Relaxed structures: TlSbS2

Films of TlSbS2 were cut with (001) or (100) faces. Each has the bulk's composition, and bare surfaces. The in-plane lattice was held at the bulk's, and all atoms relaxed.

TlSbS2 (P-1), relaxed in HSE06:
{"group": "P-1", "cell": {"a": 6.293, "b": 6.593, "c": 11.871, "alpha": 101.17, "beta": 97.13, "gamma": 104.54}, "sites": [["S", "2i", 0.0849, 0.1788, 0.4059], ["S", "2i", 0.1336, 0.1991, 0.8792], ["S", "2i", 0.4865, 0.8198, 0.8649], ["S", "2i", 0.492, 0.2037, 0.6743], ["Sb", "2i", 0.0998, 0.2009, 0.6581], ["Sb", "2i", 0.4737, 0.7974, 0.0955], ["Tl", "2i", 0.0651, 0.3042, 0.1652], ["Tl", "2i", 0.4008, 0.721, 0.586]]}

TlSbS2 (P-1), relaxed in r2SCAN:
{"group": "P-1", "cell": {"a": 6.238, "b": 6.461, "c": 11.859, "alpha": 101.3, "beta": 97.19, "gamma": 104.14}, "sites": [["S", "2i", 0.0858, 0.1815, 0.406], ["S", "2i", 0.1281, 0.2055, 0.8799], ["S", "2i", 0.4866, 0.8161, 0.863], ["S", "2i", 0.4953, 0.2123, 0.6741], ["Sb", "2i", 0.096, 0.2081, 0.6564], ["Sb", "2i", 0.4733, 0.7914, 0.095], ["Tl", "2i", 0.0628, 0.3073, 0.1628], ["Tl", "2i", 0.4016, 0.7182, 0.5855]]}

The (001) surface of TlSbS2 (P-1), 11.2 Å film, relaxed in HSE06:
16
Lattice="6.2959 0.0132 0 -1.6501 6.3853 0 0 0 22.3508" pbc="T T F"
Tl 3.945 3.64 6.452
S 0.883 3.059 6.558
Sb 0.522 0.898 7.431
S 4.356 0.831 7.533
Tl 0.979 4.565 9.139
S 4.096 3.873 9.599
S 0.616 1.393 9.87
Sb 4.445 1.54 10.084
Sb 4.68 4.685 12.267
S 2.213 4.818 12.481
S 5.03 2.351 12.752
Tl 1.85 1.646 13.212
S 4.769 5.394 14.818
Sb 2.307 5.314 14.92
S 1.946 3.152 15.793
Tl 5.18 2.585 15.898

The (001) surface of TlSbS2 (P-1), 11.2 Å film, relaxed in PBEsol:
16
Lattice="6.0424 -0.0015 0 -1.5976 6.0718 0 0 0 22.3508" pbc="T T F"
Tl 3.795 3.407 6.548
S 0.858 2.835 6.625
Sb 0.544 0.661 7.519
S 4.073 0.607 7.601
Tl 0.936 4.271 9.209
S 3.906 3.718 9.593
S 0.629 1.185 9.964
Sb 4.156 1.355 10.141
Sb 4.589 4.54 12.209
S 2.073 4.711 12.387
S 4.838 2.177 12.758
Tl 1.766 1.625 13.142
S -1.371 5.289 14.75
Sb 2.158 5.236 14.832
S 1.844 3.061 15.726
Tl 4.95 2.488 15.803

The (001) surface of TlSbS2 (P-1), 11.2 Å film, relaxed in r2SCAN:
16
Lattice="6.2375 0.0341 0 -1.6134 6.2582 0 0 0 22.3508" pbc="T T F"
Tl 3.896 3.658 6.477
S 0.88 3.066 6.556
Sb 0.566 0.881 7.392
S 4.316 0.793 7.511
Tl 0.977 4.507 9.195
S 4.057 3.837 9.587
S 0.664 1.347 9.854
Sb 4.412 1.492 10.063
Sb 4.649 4.645 12.288
S 2.16 4.755 12.497
S 5.005 2.3 12.764
Tl 1.847 1.596 13.156
S 4.745 5.344 14.84
Sb 2.258 5.222 14.959
S 1.944 3.037 15.795
Tl 5.166 2.478 15.874

The (100) surface of TlSbS2 (P-1), 8.6 Å film, relaxed in HSE06:
24
Lattice="6.5952 0.0912 0 -2.4631 11.6075 0 0 0 20.2867" pbc="T T F"
Tl 3.058 3.152 6.722
S 1.864 5.936 6.873
S 0.8 11.565 7.176
Sb 1.265 9.208 7.392
Tl -2.109 11.137 7.667
Sb -0.146 5.233 7.814
S -0.878 8.344 7.769
S 0.234 2.782 7.92
Tl 3.298 6.377 9.494
S 3.301 3.185 9.815
Sb 3.953 0.513 9.851
S 2.128 9.428 9.92
Sb 0.973 2.801 10.436
S 0.335 5.494 10.367
S 1.625 0.13 10.472
Tl -0.834 8.546 10.793
S 4.692 0.533 12.367
S 3.341 6.578 12.517
Sb 2.609 9.689 12.473
Tl 4.573 3.785 12.619
Sb 1.198 5.714 12.895
S 1.664 3.357 13.111
S 0.599 8.986 13.414
Tl 1.868 0.162 13.565

The (100) surface of TlSbS2 (P-1), 8.6 Å film, relaxed in PBEsol:
24
Lattice="6.2784 -0.0052 0 -2.5135 11.3925 0 0 0 20.2867" pbc="T T F"
Tl 2.815 3.051 6.811
S 1.659 5.881 6.967
S 0.601 11.37 7.188
Sb 1.085 8.944 7.335
Tl -2.226 10.939 7.743
S -1.093 8.129 7.768
Sb -0.38 5.151 7.892
S 0.014 2.667 7.97
Tl 3.003 6.21 9.574
Sb 3.838 0.507 9.771
S 3.142 3.111 9.792
S 1.967 9.159 9.831
S 1.501 0.062 10.494
Sb 0.805 2.666 10.516
S 0.162 5.406 10.456
Tl -0.874 8.356 10.712
S 4.628 0.506 12.317
Sb 2.509 9.414 12.395
Tl 4.355 3.626 12.544
S 3.222 6.436 12.519
Sb 1.044 5.621 12.952
S 1.529 3.195 13.099
S 0.471 8.684 13.32
Tl 1.827 0.122 13.475

The (100) surface of TlSbS2 (P-1), 8.6 Å film, relaxed in r2SCAN:
24
Lattice="6.4627 0.0663 0 -2.4574 11.6012 0 0 0 20.2867" pbc="T T F"
Tl 3.069 3.116 6.745
S 1.853 5.918 6.867
S 0.785 11.563 7.185
Sb 1.245 9.185 7.385
Tl -2.119 11.146 7.675
Sb -0.187 5.229 7.764
S -0.912 8.327 7.751
S 0.175 2.757 7.886
Tl 3.221 6.357 9.518
S 3.243 3.183 9.807
Sb 3.919 0.507 9.865
S 2.092 9.402 9.935
Sb 0.896 2.784 10.422
S 0.266 5.491 10.351
S 1.572 0.109 10.48
Tl -0.863 8.536 10.768
S 4.64 0.534 12.401
S 3.27 6.566 12.535
Sb 2.545 9.663 12.523
Tl 4.477 3.746 12.612
Sb 1.112 5.708 12.902
S 1.572 3.33 13.102
S 0.504 8.975 13.42
Tl 1.746 0.176 13.542
